Relaxed structures from a DFT study of W on Ge's site in GeSe2 (I-42d)

They can include metastable forms and reference structures, such as a clean host or a free molecule. Learned potentials proposed many of the starting structures, and made any amorphous part.

A periodic cell (Ge15Se32W, charge +2), relaxed in r2SCAN+rVV10:
48
Lattice="-11.5864 0 0 0 -11.5864 0 -5.7932 -5.7932 9.6418" pbc="T T T"
Ge -5.792 -11.588 0.023
Ge -5.805 -5.787 0.002
W -11.576 -0.009 0.01
Se -10.12 -4.342 1.148
Se -10.182 -10.129 1.198
Se -4.339 -10.146 1.206
Se -7.238 -7.251 1.203
Se -1.467 -7.266 1.154
Se -4.364 -4.338 1.204
Se -7.25 -1.438 1.203
Se -1.4 -1.447 1.214
Ge -5.785 -8.683 2.398
Ge -5.803 -2.891 2.403
Ge -11.658 -8.598 2.492
Ge -11.522 -3.018 2.476
Se -10.162 -13.066 3.642
Se -4.343 -13.02 3.593
Se -7.25 -10.125 3.592
Se -10.148 -7.216 3.635
Se -4.328 -7.25 3.605
Se -13.103 -4.374 3.566
Se -7.247 -4.329 3.616
Se -13.014 -10.131 3.652
Ge -8.664 -14.474 4.841
Ge -2.9 -14.455 4.791
Ge -8.681 -8.699 4.815
Ge -2.91 -8.692 4.83
Se -13.033 -13.052 6.021
Se -10.124 -10.132 6.02
Se -4.346 -10.127 6.044
Se -13.002 -7.273 6.046
Se -7.254 -7.206 5.993
Se -4.33 -4.366 5.967
Se -10.16 -4.303 6.045
Se -7.237 -13.049 6.062
Ge -14.375 -5.715 7.129
Ge -14.48 -11.6 7.222
Ge -8.69 -11.576 7.238
Ge -8.782 -5.847 7.167
Se -7.22 -15.981 8.444
Se -15.94 -13.045 8.417
Se -10.133 -13.009 8.441
Se -13.043 -10.155 8.425
Se -7.225 -10.132 8.427
Se -15.919 -7.183 8.443
Se -13.046 -15.917 8.479
Se -10.112 -7.257 8.484
Ge -5.793 -11.595 9.608

A periodic cell (Ge15Se32W), relaxed in r2SCAN+rVV10:
48
Lattice="-11.5864 0 0 0 -11.5864 0 -5.7932 -5.7932 9.6418" pbc="T T T"
W -11.577 -11.581 0.013
Ge -5.779 -11.572 0.039
Se -10.153 -10.176 1.244
Se -7.221 -7.254 1.2
Se -1.443 -7.196 1.196
Se -10.125 -4.345 1.165
Se -4.366 -4.333 1.209
Se -7.239 -1.427 1.232
Se -1.422 -1.419 1.24
Se -4.326 -10.15 1.257
Ge -5.774 -8.676 2.427
Ge -11.567 -8.59 2.448
Ge -11.587 -2.977 2.426
Ge -5.8 -2.887 2.428
Se -10.141 -13.084 3.604
Se -4.317 -13.044 3.61
Se -13.009 -10.088 3.624
Se -7.223 -10.106 3.639
Se -4.332 -7.236 3.631
Se -7.221 -4.338 3.649
Se -10.093 -7.16 3.653
Se -13.034 -4.393 3.651
Ge -8.691 -14.484 4.834
Ge -14.462 -8.68 4.83
Ge -8.686 -8.653 4.817
Ge -14.465 -2.908 4.814
Se -13.035 -13.017 6.002
Se -7.251 -13.025 6.021
Se -10.124 -10.119 6.009
Se -4.325 -10.126 6.037
Se -12.963 -7.253 5.968
Se -7.281 -7.205 6.04
Se -10.178 -4.292 6.029
Se -4.281 -4.35 6.039
Ge -14.483 -11.597 7.226
Ge -8.687 -11.562 7.221
Ge -14.374 -5.804 7.212
Ge -8.76 -5.77 7.227
Se -7.206 -15.938 8.44
Se -15.945 -13.043 8.413
Se -10.125 -13.005 8.434
Se -13.042 -10.152 8.437
Se -7.223 -10.123 8.413
Se -15.972 -7.199 8.389
Se -13.002 -15.92 8.475
Se -10.149 -7.234 8.467
Ge -11.586 -11.582 9.641
Ge -5.786 -11.578 9.614

A periodic cell (Ge15Se32W, atomic moments summing to 1.7 μB), relaxed in r2SCAN+rVV10:
48
Lattice="-11.5864 0 0 0 -11.5864 0 -5.7932 -5.7932 9.6418" pbc="T T T"
W -11.58 -11.582 0.014
Ge -5.78 -11.575 0.01
Ge -5.79 -5.783 0
Se -10.102 -10.063 1.173
Se -4.35 -10.139 1.236
Se -7.222 -7.244 1.203
Se -1.424 -7.225 1.218
Se -10.149 -4.346 1.205
Se -4.355 -4.325 1.197
Se -1.466 -1.509 1.179
Se -7.22 -1.433 1.215
Ge -5.783 -8.676 2.429
Ge -11.544 -8.633 2.444
Ge -11.612 -2.949 2.44
Ge -5.786 -2.885 2.421
Se -10.147 -13.039 3.571
Se -4.326 -13.04 3.624
Se -12.995 -10.123 3.599
Se -7.233 -10.102 3.647
Se -4.312 -7.245 3.615
Se -7.232 -4.322 3.628
Se -10.116 -7.192 3.661
Se -13.054 -4.384 3.652
Ge -8.697 -14.454 4.803
Ge -14.444 -8.693 4.809
Ge -8.67 -8.648 4.845
Ge -14.487 -2.911 4.831
Se -13.039 -13.045 6.027
Se -7.253 -13.035 6.03
Se -10.108 -10.121 6.027
Se -4.312 -10.13 6.01
Se -12.99 -7.25 6.001
Se -10.158 -4.298 5.996
Se -7.247 -7.202 6.067
Se -4.325 -4.354 6.058
Ge -14.472 -11.586 7.225
Ge -8.684 -11.578 7.237
Ge -14.421 -5.805 7.212
Ge -8.728 -5.739 7.219
Se -13.013 -15.93 8.44
Se -15.934 -13.025 8.415
Se -10.127 -13.018 8.447
Se -13.041 -10.143 8.444
Se -7.227 -10.14 8.431
Se -10.134 -7.216 8.432
Se -7.3 -15.891 8.51
Se -15.866 -7.247 8.463
Ge -17.371 -11.585 9.632

A periodic cell (Ge15Se32W, charge -2), relaxed in r2SCAN+rVV10:
48
Lattice="-11.5864 0 0 0 -11.5864 0 -5.7932 -5.7932 9.6418" pbc="T T T"
Ge -5.818 -11.607 0.048
Ge -11.548 -5.821 0.003
W -11.512 -0.211 0.348
Se -1.752 -1.755 0.757
Se -4.297 -4.327 1.141
Se -10.031 -9.954 1.21
Se -7.178 -7.249 1.224
Se -1.427 -7.184 1.25
Se -4.348 -10.187 1.269
Se -10.24 -4.349 1.295
Se -7.208 -1.469 1.319
Ge -11.951 -2.959 2.251
Ge -11.485 -8.575 2.441
Ge -5.757 -8.689 2.457
Ge -5.745 -2.972 2.459
Se -10.779 -12.512 2.646
Se -4.239 -13.084 3.589
Se -12.952 -10.088 3.615
Se -4.301 -7.23 3.622
Se -7.164 -10.097 3.724
Se -7.066 -4.377 3.746
Se -10.102 -7.162 3.778
Se -13.019 -4.436 3.81
Ge -8.79 -2.729 4.511
Ge -14.42 -8.671 4.811
Ge -8.65 -8.651 4.899
Ge -14.503 -2.965 4.883
Se -10.033 -10.257 5.992
Se -4.279 -10.15 6.002
Se -12.995 -7.245 6.034
Se -10.017 -4.3 5.973
Se -7.2 -13.244 6.104
Se -13.032 -13.089 6.065
Se -4.352 -4.362 6.135
Se -7.264 -7.263 6.195
Ge -8.568 -11.718 7.181
Ge -14.439 -11.587 7.241
Ge -14.448 -5.82 7.294
Ge -8.692 -5.669 7.329
Se -10.119 -13.067 8.416
Se -7.177 -10.218 8.376
Se -10.263 -7.205 8.359
Se -13.057 -15.928 8.531
Se -15.847 -13.043 8.471
Se -13.01 -10.161 8.478
Se -15.893 -7.259 8.556
Se -7.161 -16.065 8.811
Ge -11.52 -11.608 9.635

A periodic cell (Ge15Se32W, charge -2, atomic moments summing to 1.7 μB), relaxed in r2SCAN+rVV10:
48
Lattice="-11.5864 0 0 0 -11.5864 0 -5.7932 -5.7932 9.6418" pbc="T T T"
Ge -5.816 -11.616 0.073
Ge -11.545 -5.822 0.062
W -11.498 -0.264 0.397
Se -1.787 -1.828 0.703
Se -10.102 -9.8 0.949
Se -4.281 -4.337 1.149
Se -7.181 -7.247 1.188
Se -4.327 -10.186 1.258
Se -1.425 -7.2 1.305
Se -7.209 -1.478 1.345
Se -10.263 -4.316 1.352
Ge -11.965 -2.873 2.264
Ge -5.769 -8.696 2.421
Ge -11.488 -8.644 2.436
Ge -5.735 -2.986 2.465
Se -10.77 -12.454 2.683
Se -4.258 -13.081 3.611
Se -12.976 -10.118 3.626
Se -4.337 -7.237 3.613
Se -7.219 -10.102 3.655
Se -10.135 -7.209 3.774
Se -12.99 -4.364 3.83
Se -7.045 -4.397 3.755
Ge -8.772 -2.763 4.525
Ge -14.435 -8.662 4.795
Ge -14.512 -14.523 4.919
Ge -8.661 -8.678 4.899
Se -10.029 -10.282 6.008
Se -4.301 -10.105 6.008
Se -12.994 -7.212 5.98
Se -9.981 -4.336 6.008
Se -7.171 -13.246 6.078
Se -13.046 -13.056 6.095
Se -7.252 -7.301 6.193
Se -4.348 -4.353 6.173
Ge -8.542 -11.744 7.178
Ge -14.451 -11.527 7.251
Ge -14.43 -5.82 7.303
Ge -8.682 -5.733 7.343
Se -10.11 -13.063 8.416
Se -7.168 -10.249 8.397
Se -10.282 -7.222 8.369
Se -13.043 -15.933 8.542
Se -15.797 -12.996 8.522
Se -12.976 -10.121 8.465
Se -15.878 -7.257 8.558
Se -7.153 -16.121 8.712
Ge -11.513 -11.596 9.628

A periodic cell (Ge15Se32W, charge -4), relaxed in r2SCAN+rVV10:
48
Lattice="-11.5864 0 0 0 -11.5864 0 -5.7932 -5.7932 9.6418" pbc="T T T"
Ge -11.503 -5.628 0.204
W -11.461 -0.37 0.57
Se -10.224 -9.646 0.661
Se -4.338 -10.225 1.129
Se -7.199 -7.297 1.092
Se -1.78 -1.712 1.131
Se -4.338 -4.375 1.181
Se -7.18 -1.532 1.201
Se -1.396 -7.085 1.355
Se -10.327 -4.259 1.667
Ge -5.758 -8.744 2.319
Ge -11.449 -8.625 2.35
Ge -5.781 -2.968 2.47
Se -10.414 -12.24 2.632
Ge -11.979 -2.776 2.85
Se -12.916 -10.203 3.428
Se -7.239 -10.17 3.514
Se -4.301 -7.291 3.488
Se -4.388 -13.06 3.654
Se -10.015 -7.225 3.678
Se -13.538 -4.6 3.805
Se -7.119 -4.357 3.756
Ge -14.328 -8.727 4.636
Ge -8.742 -14.267 4.68
Ge -8.579 -8.701 4.817
Ge -3.138 -3.014 4.999
Se -12.843 -7.449 5.824
Se -4.264 -10.082 5.882
Se -13.12 -13.052 5.971
Se -9.937 -10.235 6.022
Se -7.166 -7.298 6.081
Se -9.936 -4.356 6.07
Se -7.084 -13.176 6.236
Se -4.524 -4.116 6.496
Ge -14.593 -6.069 7.132
Ge -14.442 -11.476 7.172
Ge -8.462 -11.638 7.269
Ge -8.603 -5.797 7.347
Se -12.917 -10.074 8.341
Se -10.171 -7.341 8.339
Se -13.096 -16.122 8.377
Se -10.066 -12.991 8.418
Se -15.802 -12.814 8.548
Se -7.161 -10.093 8.506
Se -7.092 -16.194 8.725
Se -15.997 -7.438 8.77
Ge -11.591 -5.881 9.546
Ge -11.557 -11.574 9.589

A periodic cell (Ge15Se32W, charge -4, atomic moments summing to 1.6 μB), relaxed in r2SCAN+rVV10:
48
Lattice="-11.5864 0 0 0 -11.5864 0 -5.7932 -5.7932 9.6418" pbc="T T T"
Ge -5.818 -5.853 0.022
Ge -11.48 -5.654 0.079
Ge -5.688 -0.072 0.063
W -11.423 -0.306 0.502
Se -10.284 -9.583 0.63
Se -1.679 -1.773 0.992
Se -4.337 -4.374 1.142
Se -7.205 -7.328 1.195
Se -4.334 -10.209 1.303
Se -1.416 -7.038 1.251
Se -7.157 -1.531 1.259
Se -10.248 -4.256 1.482
Ge -11.502 -8.543 2.327
Ge -5.759 -3.012 2.483
Se -10.473 -12.206 2.644
Ge -5.803 -8.747 2.654
Ge -11.884 -2.8 2.711
Se -7.672 -10.32 3.343
Se -4.087 -7.007 3.472
Se -12.922 -10.036 3.555
Se -4.32 -13.144 3.684
Se -13.375 -4.633 3.712
Se -10.161 -7.213 3.768
Se -7.097 -4.386 3.785
Ge -8.786 -14.326 4.629
Ge -14.372 -8.513 4.696
Ge -8.741 -8.825 4.786
Ge -2.982 -3.075 4.939
Se -4.251 -10.028 5.837
Se -13.055 -13.075 5.954
Se -7.234 -7.42 5.992
Se -9.96 -4.412 6.035
Se -10.092 -10.265 6.12
Se -12.939 -7.299 6.121
Se -7.173 -13.219 6.189
Se -4.379 -4.303 6.401
Ge -14.431 -11.475 7.105
Ge -8.547 -11.687 7.254
Ge -14.427 -5.877 7.341
Ge -8.61 -5.875 7.283
Se -15.827 -12.858 8.388
Se -12.948 -10.128 8.384
Se -7.2 -10.133 8.442
Se -10.183 -7.335 8.358
Se -12.978 -16.018 8.548
Se -10.093 -13.035 8.481
Se -7.11 -16.251 8.649
Se -15.822 -7.315 8.652

A periodic cell (Ge15Se32W, charge -3, atomic moments summing to 0.8 μB), relaxed in r2SCAN+rVV10:
48
Lattice="-11.5864 0 0 0 -11.5864 0 -5.7932 -5.7932 9.6418" pbc="T T T"
Ge -5.768 -0.109 0
Ge -11.51 -5.674 0.153
W -11.445 -0.327 0.51
Se -10.238 -9.604 0.7
Se -1.714 -1.74 1.006
Se -7.207 -7.282 1.11
Se -4.304 -4.374 1.142
Se -4.314 -10.217 1.182
Se -1.435 -7.08 1.326
Se -7.185 -1.528 1.272
Se -10.291 -4.258 1.54
Ge -5.782 -8.738 2.332
Ge -11.488 -8.571 2.369
Ge -5.755 -3.018 2.462
Se -10.456 -12.24 2.592
Ge -11.938 -2.803 2.738
Se -12.924 -10.109 3.546
Se -7.277 -10.136 3.531
Se -4.348 -7.256 3.501
Se -4.341 -13.136 3.672
Se -10.126 -7.196 3.771
Se -13.401 -4.627 3.765
Se -7.101 -4.385 3.756
Ge -8.741 -14.29 4.627
Ge -2.85 -8.679 4.697
Ge -8.64 -8.693 4.844
Ge -3.025 -3.066 4.955
Se -4.309 -10.118 5.885
Se -13.1 -13.093 6.012
Se -9.971 -10.287 6.006
Se -13.046 -7.314 6.01
Se -9.949 -4.346 6.038
Se -7.197 -7.319 6.108
Se -7.092 -13.215 6.182
Se -4.454 -4.303 6.385
Ge -8.472 -11.686 7.237
Ge -14.455 -11.5 7.17
Ge -14.51 -5.896 7.298
Ge -8.614 -5.774 7.331
Se -12.932 -10.099 8.343
Se -10.184 -7.303 8.344
Se -10.081 -13.017 8.41
Se -13.013 -16.039 8.47
Se -15.806 -12.876 8.515
Se -7.178 -10.139 8.476
Se -7.099 -16.181 8.72
Se -15.855 -7.34 8.654
Ge -11.551 -11.586 9.586

A periodic cell (Ge15Se32W, charge -3, atomic moments summing to 2.3 μB), relaxed in r2SCAN+rVV10:
48
Lattice="-11.5864 0 0 0 -11.5864 0 -5.7932 -5.7932 9.6418" pbc="T T T"
Ge -11.529 -5.783 0.024
Ge -5.784 -5.843 0.046
Ge -5.725 -11.626 0.082
W -11.496 -0.267 0.399
Se -1.785 -1.826 0.746
Se -10.162 -9.755 0.852
Se -7.202 -7.286 1.228
Se -4.304 -4.354 1.158
Se -4.331 -10.204 1.307
Se -1.421 -7.145 1.256
Se -7.173 -1.492 1.312
Se -10.247 -4.306 1.355
Ge -11.939 -2.858 2.292
Ge -11.506 -8.61 2.392
Ge -5.737 -2.989 2.48
Ge -5.788 -8.724 2.632
Se -10.735 -12.427 2.68
Se -7.544 -10.311 3.522
Se -4.107 -7.038 3.539
Se -4.263 -13.089 3.635
Se -12.963 -10.061 3.616
Se -10.155 -7.236 3.773
Se -12.997 -4.368 3.835
Se -7.052 -4.388 3.779
Ge -8.785 -2.769 4.566
Ge -14.393 -8.53 4.758
Ge -14.499 -14.519 4.939
Ge -8.726 -8.807 4.852
Se -4.267 -10.037 5.929
Se -9.983 -4.394 6.001
Se -7.207 -13.258 6.14
Se -13.027 -13.014 6.062
Se -10.118 -10.26 6.132
Se -7.258 -7.382 6.07
Se -12.923 -7.221 6.072
Se -4.312 -4.318 6.247
Ge -8.587 -11.734 7.211
Ge -14.444 -11.469 7.2
Ge -14.386 -5.819 7.326
Ge -8.659 -5.826 7.283
Se -10.245 -7.288 8.343
Se -15.804 -12.946 8.444
Se -7.179 -10.219 8.376
Se -10.108 -13.058 8.486
Se -12.973 -10.115 8.475
Se -13.001 -15.956 8.58
Se -15.863 -7.248 8.561
Se -7.164 -16.186 8.65

A periodic cell (Ge15Se32W, charge -1, atomic moments summing to 0.9 μB), relaxed in r2SCAN+rVV10:
48
Lattice="-11.5864 0 0 0 -11.5864 0 -5.7932 -5.7932 9.6418" pbc="T T T"
Ge -11.537 -5.821 0.027
Ge -5.819 -11.609 0.067
W -11.497 -0.219 0.313
Se -1.712 -1.781 0.724
Se -10.076 -9.903 1.117
Se -7.177 -7.238 1.23
Se -4.301 -4.335 1.163
Se -4.345 -10.178 1.26
Se -1.414 -7.223 1.255
Se -10.218 -4.345 1.317
Se -7.209 -1.475 1.323
Ge -11.894 -2.932 2.272
Ge -5.761 -8.686 2.453
Ge -11.52 -8.611 2.477
Ge -5.742 -2.966 2.47
Se -10.765 -12.462 2.638
Se -4.229 -13.061 3.574
Se -4.31 -7.231 3.628
Se -12.963 -10.115 3.652
Se -7.197 -10.101 3.69
Se -10.134 -7.19 3.769
Se -13.013 -4.398 3.773
Se -7.067 -4.36 3.769
Ge -8.788 -2.723 4.533
Ge -14.44 -8.669 4.825
Ge -8.665 -8.676 4.897
Ge -14.503 -2.935 4.874
Se -10.041 -10.264 6.011
Se -4.283 -10.152 6.015
Se -10.003 -4.324 5.993
Se -7.203 -13.243 6.112
Se -13.028 -13.096 6.084
Se -13.014 -7.225 6.056
Se -4.356 -4.37 6.101
Se -7.259 -7.28 6.18
Ge -8.571 -11.719 7.202
Ge -14.429 -11.575 7.252
Ge -14.44 -5.774 7.277
Ge -8.71 -5.734 7.309
Se -10.116 -13.068 8.431
Se -7.177 -10.224 8.409
Se -10.25 -7.225 8.396
Se -13.06 -15.923 8.544
Se -15.842 -13.03 8.479
Se -13.001 -10.142 8.478
Se -15.87 -7.265 8.498
Se -7.177 -16.091 8.727
Ge -11.521 -11.601 9.637

A periodic cell (Ge15Se32W, charge +1, atomic moments summing to 0.9 μB), relaxed in r2SCAN+rVV10:
48
Lattice="-11.5864 0 0 0 -11.5864 0 -5.7932 -5.7932 9.6418" pbc="T T T"
Ge -5.799 -11.575 0.024
Se -10.127 -4.34 1.145
Se -10.187 -10.158 1.238
Se -4.34 -10.145 1.22
Se -7.233 -7.251 1.199
Se -1.46 -7.227 1.158
Se -4.371 -4.331 1.204
Se -7.255 -1.432 1.208
Se -1.414 -1.438 1.223
Ge -5.787 -8.683 2.409
Ge -11.556 -2.988 2.436
Ge -5.806 -2.881 2.409
Ge -11.629 -8.595 2.454
Se -10.157 -13.065 3.61
Se -4.336 -13.024 3.596
Se -13.017 -10.107 3.631
Se -7.239 -10.12 3.616
Se -10.126 -7.2 3.615
Se -4.341 -7.245 3.618
Se -13.072 -4.377 3.592
Se -7.236 -4.325 3.629
Ge -8.692 -14.477 4.827
Ge -14.485 -8.682 4.828
Ge -8.702 -8.686 4.803
Ge -2.889 -2.879 4.788
Se -13.033 -13.032 6.005
Se -7.258 -13.039 6.036
Se -10.139 -10.133 6.007
Se -4.336 -10.136 6.025
Se -12.997 -7.261 6.019
Se -7.288 -7.208 6
Se -4.314 -4.352 5.98
Se -10.184 -4.302 6.017
Ge -14.482 -11.6 7.218
Ge -8.696 -11.567 7.226
Ge -8.791 -5.812 7.18
Ge -14.393 -5.746 7.163
Se -7.234 -15.955 8.398
Se -15.945 -13.047 8.407
Se -10.132 -13.007 8.438
Se -13.047 -10.156 8.428
Se -7.227 -10.123 8.407
Se -15.958 -7.185 8.367
Se -13.037 -15.914 8.468
Se -10.15 -7.243 8.466
Ge -11.596 -11.58 9.641
Ge -5.79 -11.583 9.596
W -5.802 -5.789 9.626

A periodic cell (Ge15Se32W, charge -3, atomic moments summing to 0.8 μB), relaxed in r2SCAN+rVV10:
48
Lattice="-11.5864 0 0 0 -11.5864 0 -5.7932 -5.7932 9.6418" pbc="T T T"
Ge -5.789 -5.701 0.065
Se -10.057 -10.16 0.949
Se -1.283 -1.337 0.942
Se -4.368 -9.993 1.096
Se -7.276 -7.18 1.19
Se -1.429 -7.246 1.175
Se -10.179 -4.468 1.301
Se -4.323 -4.311 1.302
Se -7.123 -1.349 1.31
Ge -11.69 -2.865 2.331
Ge -11.459 -8.679 2.369
Ge -5.877 -8.69 2.389
Ge -5.648 -2.737 2.537
Se -13.075 -10.159 3.441
Se -10.098 -13.032 3.48
Se -4.155 -12.932 3.632
Se -4.362 -7.291 3.561
Se -7.317 -10.098 3.654
Se -10.117 -7.132 3.737
Se -13.037 -4.163 3.711
Se -7.145 -4.218 3.68
Ge -2.856 -8.749 4.705
Ge -8.731 -14.426 4.799
Ge -8.7 -8.591 4.881
Ge -14.572 -14.497 5.213
Se -12.999 -7.203 5.706
Se -10.189 -4.297 5.948
Se -7.294 -12.993 6.034
Se -12.938 -12.767 5.961
Se -10.151 -10.094 6.039
Se -4.309 -10.026 6.08
Se -7.229 -7.178 6.091
Se -4.897 -4.973 6.949
Ge -14.398 -11.479 7.225
Ge -8.706 -11.526 7.249
Ge -8.739 -5.69 7.247
Ge -14.483 -6.21 7.349
Se -13.057 -16.079 8.297
Se -15.901 -12.962 8.34
Se -10.223 -7.234 8.317
Se -7.209 -10.112 8.423
Se -10.12 -12.944 8.513
Se -13.047 -10.034 8.563
Se -7.579 -15.864 8.678
Se -15.57 -7.627 8.896
W -17.109 -5.744 9.217
Ge -11.552 -17.344 9.596
Ge -5.794 -11.603 9.632

A periodic cell (Ge15Se32W, charge -3, atomic moments summing to 2.5 μB), relaxed in r2SCAN+rVV10:
48
Lattice="-11.5864 0 0 0 -11.5864 0 -5.7932 -5.7932 9.6418" pbc="T T T"
Ge -5.781 -5.707 0.062
Se -10.141 -10.079 1.005
Se -4.393 -10.019 1.118
Se -1.291 -1.307 1.057
Se -7.271 -7.184 1.198
Se -1.401 -7.237 1.155
Se -10.188 -4.433 1.286
Se -4.305 -4.321 1.293
Se -7.103 -1.41 1.276
Ge -11.509 -8.721 2.322
Ge -5.882 -8.694 2.403
Ge -11.701 -2.847 2.359
Ge -5.617 -2.748 2.543
Se -13.058 -10.159 3.449
Se -10.079 -13.014 3.455
Se -4.355 -7.271 3.539
Se -4.171 -12.933 3.682
Se -7.29 -10.108 3.682
Se -10.168 -7.262 3.667
Se -13.043 -4.164 3.728
Se -7.131 -4.232 3.659
Ge -2.85 -8.712 4.703
Ge -8.72 -14.429 4.762
Ge -8.708 -8.644 4.92
Ge -14.533 -14.476 5.258
Se -13.034 -7.173 5.792
Se -10.191 -4.338 5.859
Se -7.29 -13.017 6.036
Se -12.895 -12.719 5.958
Se -10.169 -10.163 6.049
Se -4.274 -10.055 6.028
Se -7.233 -7.138 6.073
Se -4.893 -4.943 6.848
Ge -14.364 -11.462 7.238
Ge -8.74 -5.649 7.228
Ge -8.699 -11.561 7.268
Ge -14.542 -6.16 7.368
Se -13.083 -16.062 8.31
Se -15.867 -12.975 8.326
Se -10.178 -7.216 8.327
Se -7.211 -10.108 8.424
Se -10.099 -12.978 8.554
Se -13.056 -10.015 8.611
Se -7.592 -15.834 8.678
Se -15.539 -7.603 8.905
W -5.612 -5.761 9.159
Ge -17.342 -11.59 9.598
Ge -11.565 -5.769 9.583

A periodic cell (Ge15Se32W, charge -4), relaxed in r2SCAN+rVV10:
48
Lattice="-11.5864 0 0 0 -11.5864 0 -5.7932 -5.7932 9.6418" pbc="T T T"
Ge -5.7 -5.64 0.038
Ge -0.098 -5.878 0.051
Se -4.438 -9.922 0.889
Se -1.285 -1.35 0.859
Se -10.163 -10.113 1.131
Se -7.218 -7.151 1.073
Se -1.466 -7.32 1.253
Se -10.287 -4.447 1.294
Se -7.113 -1.353 1.312
Se -4.325 -4.298 1.367
Ge -5.885 -8.689 2.293
Ge -11.758 -2.85 2.365
Ge -5.643 -2.687 2.714
Ge -11.66 -8.619 2.888
Se -13.507 -10.628 3.238
Se -3.911 -12.576 3.334
Se -9.753 -6.974 3.429
Se -10.173 -13.046 3.534
Se -7.354 -4.347 3.529
Se -7.268 -10.098 3.606
Se -4.374 -7.413 3.576
Se -13.167 -4.051 3.772
Ge -2.933 -9.045 4.609
Ge -8.617 -8.503 4.764
Ge -8.79 -2.95 4.753
Ge -3.171 -14.205 5.069
Se -12.87 -7.554 5.326
Se -7.301 -13.059 5.92
Se -10.094 -10.019 5.914
Se -10.235 -4.314 6.035
Se -12.99 -12.813 6.125
Se -7.186 -7.182 6.128
Se -4.362 -10.02 6.224
Ge -8.669 -11.506 7.108
Se -4.85 -4.926 7.053
Ge -14.436 -6.335 7.176
Ge -8.764 -5.764 7.238
Ge -14.435 -11.476 7.341
Se -13.077 -16.166 8.18
Se -10.238 -7.3 8.313
Se -10.105 -12.883 8.364
Se -7.201 -10.152 8.386
Se -15.919 -12.983 8.456
Se -7.575 -15.944 8.648
Se -13.05 -10 8.603
Se -15.6 -7.576 8.956
W -17.026 -5.723 9.287
Ge -11.606 -5.796 9.542

A periodic cell (Ge15Se32W, charge -4, atomic moments summing to 1.6 μB), relaxed in r2SCAN+rVV10:
48
Lattice="-11.5864 0 0 0 -11.5864 0 -5.7932 -5.7932 9.6418" pbc="T T T"
Ge -5.689 -5.65 0.074
Se -4.45 -9.913 0.881
Se -1.253 -1.373 0.857
Se -10.195 -10.049 1.041
Se -7.228 -7.154 1.109
Se -1.471 -7.291 1.234
Se -10.281 -4.503 1.289
Se -4.318 -4.327 1.413
Se -7.054 -1.397 1.361
Ge -5.898 -8.702 2.309
Ge -11.72 -2.859 2.332
Ge -11.617 -8.716 2.646
Ge -5.591 -2.713 2.856
Se -13.48 -10.573 3.291
Se -3.802 -12.443 3.359
Se -10.164 -13.033 3.492
Se -9.909 -7.046 3.471
Se -7.449 -4.379 3.477
Se -7.298 -10.106 3.61
Se -4.365 -7.403 3.558
Se -13.168 -3.998 3.751
Ge -2.966 -8.998 4.663
Ge -8.801 -2.95 4.723
Ge -8.678 -8.538 4.776
Ge -3.138 -14.112 5.054
Se -13.044 -7.434 5.623
Se -7.307 -13.067 5.899
Se -10.127 -10.081 5.904
Se -10.256 -4.286 6.028
Se -7.213 -7.202 6.085
Se -12.936 -12.783 6.166
Se -4.377 -10.054 6.227
Se -4.816 -5.013 6.871
Ge -8.685 -11.539 7.114
Ge -8.734 -5.704 7.204
Ge -14.462 -6.33 7.273
Ge -14.407 -11.462 7.361
Se -13.049 -16.217 8.171
Se -10.152 -7.262 8.331
Se -15.921 -12.985 8.417
Se -10.092 -12.913 8.399
Se -7.23 -10.142 8.354
Se -7.539 -15.897 8.664
Se -13.053 -10 8.668
Se -15.511 -7.624 8.929
W -17.064 -5.712 9.171
Ge -5.896 -11.66 9.638
Ge -11.582 -5.847 9.584

A periodic cell (Ge15Se32W, charge -2), relaxed in r2SCAN+rVV10:
48
Lattice="-11.5864 0 0 0 -11.5864 0 -5.7932 -5.7932 9.6418" pbc="T T T"
Ge -5.784 -5.691 0.036
Se -1.291 -1.34 0.917
Se -10.108 -10.085 1.092
Se -4.34 -10.033 1.127
Se -1.434 -7.248 1.145
Se -7.239 -7.197 1.171
Se -10.173 -4.455 1.295
Se -4.333 -4.309 1.285
Se -7.143 -1.363 1.312
Ge -11.559 -8.661 2.386
Ge -5.821 -8.665 2.384
Ge -11.696 -2.889 2.365
Ge -5.661 -2.749 2.531
Se -10.102 -13.044 3.489
Se -13.022 -10.153 3.534
Se -4.141 -12.945 3.598
Se -7.241 -10.095 3.64
Se -4.322 -7.252 3.556
Se -10.13 -7.198 3.628
Se -13.045 -4.212 3.719
Se -7.111 -4.241 3.705
Ge -2.857 -8.709 4.745
Ge -8.721 -14.447 4.793
Ge -8.694 -8.632 4.83
Ge -14.611 -14.531 5.182
Se -12.99 -7.172 5.757
Se -12.98 -12.799 5.93
Se -10.202 -4.326 5.915
Se -7.293 -12.986 6.012
Se -10.13 -10.104 6.015
Se -4.302 -10.017 6.078
Se -7.285 -7.17 6.051
Se -4.888 -4.959 7.026
Ge -14.402 -11.494 7.22
Ge -8.688 -11.526 7.241
Ge -8.809 -5.735 7.237
Ge -14.44 -6.146 7.389
Se -15.898 -12.984 8.333
Se -13.044 -16.032 8.361
Se -7.194 -10.11 8.427
Se -10.241 -7.269 8.363
Se -7.507 -15.857 8.513
Se -10.133 -12.941 8.47
Se -13.045 -10.034 8.526
Se -15.626 -7.525 8.921
W -17.165 -5.707 9.314
Ge -11.554 -17.352 9.627
Ge -17.348 -11.598 9.614
